Crystal record: HfZrTi2N4 (I4/mmm)

The starting structure is that of TiN (Fm-3m), with 1/4 of the Ti replaced by Zr and 1/4 of the Ti replaced by Hf in one ordered arrangement.

Method
PBEsol: plane-wave DFT (VASP), gave the structure
SevenNet-l3i5: machine-learned potential, relaxed for itself

Computing times, on virtual CPUs of a shared server
Method | k-points | One run
PBEsol (VASP) | 11×11×11 | 7.7 min on 1 CPU
SevenNet-l3i5 | n/a | under 1 s on 1 CPU
One run is the wall time to compute the 8-atom cell from scratch, at fixed geometry with those k-points, plus any analysis of its bands, orbitals and charges, which differs between methods.

The density of states is a broadened average over interpolated bands, and can be 20% or more from the value at the Fermi level itself.

Structure
{"space_group": "I4/mmm (No. 139)", "abc_angstrom": [4.395, 4.395, 8.762], "angles": [90, 90, 90], "sites": [["N", "4c", 0, 0.5, 0], ["N", "4e", 0, 0, 0.2473], ["Ti", "4d", 0, 0.5, 0.25], ["Zr", "2b", 0, 0, 0.5], ["Hf", "2a", 0, 0, 0]]}

Stability
At 0 K, SevenNet-l3i5 finds no imaginary vibration in a supercell of 64 atoms.

Properties
Property | PBEsol | SevenNet-l3i5
Formation energy (eV/atom) | −1.908 | −1.712
Volume per atom (Å³) | 10.58 | 10.93
Bulk modulus (GPa) | n/a | 272
Density of states at E_F (states/eV per atom) | 0.40 | n/a

It has no band gap in PBEsol, and the states at the Fermi level are mainly Ti d.